Relaxed structures: Cd2SnO4

In Cd2SnO4, one O atom in 16 (5-fold site) was replaced by P, Cl or Se. All runs used one cell of 28 atoms, in which the atoms and the lattice relaxed.

Cd2SnO4 (Pbam), relaxed in HSE12 (our DFT code):
{"group": "Pbam", "cell": {"a": 5.553, "b": 9.937, "c": 3.185}, "sites": [["Cd", "4g", 0.0581, 0.3231, 0], ["O", "4g", 0.2329, 0.0415, 0], ["O", "4h", 0.1381, 0.8098, 0.5], ["Sn", "2b", 0, 0, 0.5]]}

P substituting for O (5-fold site) in Cd2SnO4 (Pbam), 1 in 16, spin-polarized, relaxed in r2SCAN (our DFT code):
28
Lattice="0 0 6.4094 5.6371 -0.0713 3.2047 -0.1261 10.4142 0" pbc="T T T"
O 1.975 3.206 1.602
P 0.747 8.39 1.602
O 1.142 0.731 3.222
Cd 3.067 1.841 3.186
Cd 0.279 3.298 3.222
O 4.094 4.672 3.213
O 1.469 5.493 3.207
Cd 5.276 6.71 3.168
O 4.113 10.073 3.185
Cd 2.628 8.462 3.272
Sn 5.545 0.181 4.807
O 4.716 2.026 4.807
O 1.987 3.196 4.807
Sn 2.766 5.074 4.807
O 3.461 7.019 4.807
O 0.775 8.618 4.807
Cd 2.628 8.462 6.342
O 1.142 0.731 6.393
Cd 3.067 1.841 6.428
Cd 0.279 3.298 6.392
O 4.094 4.672 6.401
O 1.469 5.493 6.407
Cd 5.276 6.71 6.446
O 4.113 10.073 6.429
Sn 5.6 0.044 8.012
O 4.742 1.964 8.012
Sn 2.778 5.08 8.012
O 3.689 6.955 8.012

P substituting for O (5-fold site) in Cd2SnO4 (Pbam), 1 in 16, spin-polarized, relaxed in PBEsol (our DFT code):
28
Lattice="0 0 6.4188 5.6139 -0.0703 3.2094 -0.1243 10.3635 0" pbc="T T T"
O 1.972 3.172 1.605
P 0.741 8.326 1.605
O 1.16 0.694 3.226
Cd 3.062 1.827 3.19
Cd 0.284 3.289 3.23
O 4.095 4.67 3.215
O 1.448 5.454 3.216
Cd 5.254 6.704 3.159
O 4.079 10.031 3.191
Cd 2.594 8.434 3.279
Sn 5.524 0.174 4.814
O 4.708 2.032 4.814
O 1.991 3.162 4.814
Sn 2.762 5.054 4.814
O 3.453 7.015 4.814
O 0.757 8.535 4.814
Cd 2.594 8.434 6.35
O 1.16 0.694 6.402
Cd 3.062 1.827 6.438
Cd 0.284 3.289 6.398
O 4.095 4.67 6.413
O 1.448 5.454 6.412
O 4.079 10.031 6.437
Cd 5.254 6.704 6.469
Sn 5.578 0.028 8.024
O 4.734 1.961 8.024
Sn 2.763 5.059 8.024
O 3.657 6.948 8.024

P substituting for O (5-fold site) in Cd2SnO4 (Pbam), 1 in 16, spin-polarized, relaxed in optPBE-vdW (VASP):
28
Lattice="0 0 6.523 5.7285 -0.0698 3.2615 -0.1233 10.5799 0" pbc="T T T"
O 2.015 3.253 1.631
P 0.755 8.52 1.631
Cd 3.12 1.864 3.243
Cd 5.362 6.828 3.22
O 4.183 10.24 3.242
O 1.176 0.713 3.278
Cd 0.285 3.362 3.28
O 4.165 4.758 3.272
O 1.49 5.575 3.263
Cd 2.664 8.614 3.327
Sn 5.641 0.181 4.892
O 4.805 2.059 4.892
O 2.027 3.248 4.892
Sn 2.812 5.164 4.892
O 3.516 7.145 4.892
O 0.774 8.739 4.892
O 1.176 0.713 6.506
Cd 3.12 1.864 6.542
Cd 0.285 3.362 6.505
O 4.165 4.758 6.513
O 1.49 5.575 6.522
Cd 2.664 8.614 6.457
O 4.183 10.24 6.542
Cd 5.362 6.828 6.565
Sn 5.694 0.041 8.154
O 4.831 1.996 8.154
Sn 2.825 5.162 8.154
O 3.735 7.075 8.154

Cl substituting for O (5-fold site) in Cd2SnO4 (Pbam), 1 in 16, relaxed in r2SCAN (our DFT code):
28
Lattice="0 0 6.4551 5.6298 -0.0034 3.2275 -0.0066 10.327 0" pbc="T T T"
O 1.985 3.201 1.614
Sn 2.731 5.119 1.614
Cl 0.796 8.21 1.614
Cd 5.244 6.741 3.068
O 1.314 0.471 3.196
Cd 3.11 1.877 3.196
O 4.075 4.698 3.189
Cd 0.304 3.351 3.272
O 1.465 5.51 3.257
O 4.34 10.025 3.272
Cd 2.693 8.549 3.383
Sn 0.034 0.02 4.841
Sn 5.6 0.326 4.841
O 4.798 2.159 4.841
O 2.035 3.188 4.841
Sn 2.808 5.097 4.841
O 3.65 6.997 4.841
O 0.818 8.413 4.841
Cd 2.693 8.549 6.3
Cd 0.304 3.351 6.411
O 1.465 5.51 6.426
O 4.34 10.025 6.411
O 1.314 0.471 6.486
Cd 3.11 1.877 6.486
O 4.075 4.698 6.494
Cd 5.244 6.741 6.615
O 4.865 1.95 8.069
O 3.522 7.08 8.069

Cl substituting for O (5-fold site) in Cd2SnO4 (Pbam), 1 in 16, relaxed in PBEsol (our DFT code):
28
Lattice="0 0 6.4548 5.6101 0.0054 3.2274 0.0095 10.2983 0" pbc="T T T"
O 1.991 3.179 1.614
Sn 2.723 5.113 1.614
Cl 0.796 8.165 1.614
Cd 5.224 6.743 3.065
O 1.344 0.428 3.198
Cd 3.109 1.871 3.197
O 4.079 4.709 3.187
Cd 0.312 3.347 3.274
O 1.444 5.482 3.258
O 4.331 10.019 3.272
Cd 2.684 8.549 3.381
Sn 0.037 0.014 4.841
Sn 5.594 0.332 4.841
O 4.8 2.176 4.841
O 2.045 3.166 4.841
Sn 2.802 5.092 4.841
O 3.637 7.004 4.841
O 0.817 8.364 4.841
Cd 2.684 8.549 6.301
Cd 0.312 3.347 6.409
O 1.444 5.482 6.424
O 4.331 10.019 6.41
O 1.344 0.428 6.485
Cd 3.109 1.871 6.485
O 4.079 4.709 6.495
Cd 5.224 6.743 6.617
O 4.865 1.964 8.069
O 3.504 7.09 8.069

Cl substituting for O (5-fold site) in Cd2SnO4 (Pbam), 1 in 16, relaxed in optPBE-vdW (VASP):
28
Lattice="0 0 6.5653 5.719 0.0007 3.2827 0.0009 10.513 0" pbc="T T T"
O 2.024 3.26 1.641
Sn 2.775 5.216 1.641
Cl 0.803 8.351 1.641
Cd 5.329 6.866 3.12
O 1.351 0.454 3.249
O 4.146 4.797 3.243
Cd 3.16 1.907 3.251
Cd 0.31 3.418 3.328
O 1.483 5.602 3.312
O 4.412 10.22 3.328
Cd 2.74 8.717 3.439
Sn 0.037 0.018 4.924
Sn 5.695 0.336 4.924
O 4.885 2.201 4.924
O 2.077 3.247 4.924
Sn 2.854 5.194 4.924
O 3.705 7.129 4.924
O 0.834 8.559 4.924
Cd 2.74 8.717 6.409
Cd 0.31 3.418 6.52
O 1.483 5.602 6.535
O 4.412 10.22 6.52
O 1.351 0.454 6.599
Cd 3.16 1.907 6.597
O 4.146 4.797 6.605
Cd 5.329 6.866 6.728
O 4.953 1.989 8.207
O 3.574 7.218 8.207

Se substituting for O (5-fold site) in Cd2SnO4 (Pbam), 1 in 16, relaxed in r2SCAN (our DFT code):
28
Lattice="0 0 6.4798 5.6164 -0.0699 3.2399 -0.1252 10.4097 0" pbc="T T T"
O 1.952 3.205 1.62
Sn 2.741 5.081 1.62
Se 0.763 8.345 1.62
Cd 5.252 6.696 3.126
O 1.137 0.732 3.234
Cd 3.058 1.854 3.211
O 4.066 4.657 3.231
O 4.113 10.076 3.249
Cd 0.277 3.301 3.269
O 1.459 5.48 3.258
Cd 2.63 8.479 3.385
Sn 5.516 0.237 4.86
O 4.684 2.069 4.86
O 1.977 3.185 4.86
Sn 2.768 5.06 4.86
O 3.496 6.987 4.86
O 0.775 8.641 4.86
Cd 2.63 8.479 6.335
O 1.137 0.732 6.486
Cd 3.058 1.854 6.509
Cd 0.277 3.301 6.451
O 4.066 4.657 6.488
O 1.459 5.48 6.462
O 4.113 10.076 6.471
Cd 5.252 6.696 6.593
Sn 5.602 0.019 8.1
O 4.73 1.934 8.1
O 3.628 6.966 8.1

Se substituting for O (5-fold site) in Cd2SnO4 (Pbam), 1 in 16, relaxed in PBEsol (our DFT code):
28
Lattice="0 0 6.4772 5.5985 -0.067 3.2386 -0.1197 10.393 0" pbc="T T T"
O 1.949 3.187 1.619
Sn 2.732 5.075 1.619
Se 0.763 8.318 1.619
Cd 5.236 6.696 3.12
O 1.154 0.708 3.234
Cd 3.053 1.851 3.209
O 4.067 4.665 3.229
O 4.092 10.071 3.247
Cd 0.279 3.302 3.27
O 1.439 5.459 3.257
Cd 2.623 8.474 3.383
Sn 5.503 0.24 4.858
O 4.676 2.083 4.858
O 1.978 3.166 4.858
Sn 2.761 5.055 4.858
O 3.487 6.994 4.858
O 0.771 8.6 4.858
Cd 2.623 8.474 6.333
Cd 0.279 3.302 6.446
O 1.154 0.708 6.481
Cd 3.053 1.851 6.506
O 4.067 4.665 6.487
O 1.439 5.459 6.458
O 4.092 10.071 6.468
Cd 5.236 6.696 6.596
Sn 5.585 0.017 8.096
O 4.722 1.943 8.096
O 3.61 6.975 8.096

Se substituting for O (5-fold site) in Cd2SnO4 (Pbam), 1 in 16, relaxed in optPBE-vdW (VASP):
28
Lattice="0 0 6.5863 5.7112 -0.0693 3.2931 -0.1238 10.611 0" pbc="T T T"
O 1.987 3.269 1.647
Sn 2.79 5.178 1.647
Se 0.774 8.51 1.647
Cd 5.342 6.82 3.181
O 1.164 0.731 3.286
Cd 3.107 1.884 3.263
Cd 0.278 3.373 3.323
O 4.137 4.755 3.286
O 1.481 5.584 3.309
O 4.186 10.277 3.302
Cd 2.684 8.65 3.436
Sn 5.61 0.248 4.94
O 4.764 2.109 4.94
O 2.012 3.251 4.94
Sn 2.812 5.162 4.94
O 3.559 7.125 4.94
O 0.792 8.804 4.94
Cd 2.684 8.65 6.444
O 1.164 0.731 6.594
Cd 3.107 1.884 6.616
Cd 0.278 3.373 6.557
O 4.137 4.755 6.593
O 1.481 5.584 6.57
O 4.186 10.277 6.578
Cd 5.342 6.82 6.698
Sn 5.7 0.023 8.233
O 4.814 1.972 8.233
O 3.686 7.104 8.233

Se substituting for O (5-fold site) in Cd2SnO4 (Pbam), 1 in 16, relaxed in HSE12 (our DFT code):
28
Lattice="0 0 6.4515 5.5807 -0.0711 3.2258 -0.1262 10.4557 0" pbc="T T T"
O 1.925 3.245 1.613
Se 0.76 8.396 1.613
Cd 5.223 6.696 3.145
O 1.109 0.772 3.209
Cd 3.022 1.867 3.194
Cd 0.26 3.302 3.249
O 4.033 4.663 3.226
O 1.464 5.517 3.235
O 4.104 10.101 3.232
Cd 2.627 8.512 3.368
Sn 5.469 0.237 4.839
O 4.618 2.049 4.839
O 1.931 3.228 4.839
Sn 2.739 5.081 4.839
O 3.471 6.998 4.839
O 0.838 8.757 4.839
Cd 2.627 8.512 6.309
Cd 0.26 3.302 6.428
O 1.464 5.517 6.442
O 4.104 10.101 6.446
O 1.109 0.772 6.469
Cd 3.022 1.867 6.483
O 4.033 4.663 6.451
Cd 5.223 6.696 6.532
Sn 5.574 0.03 8.064
O 4.677 1.923 8.064
Sn 2.732 5.1 8.064
O 3.656 6.954 8.064
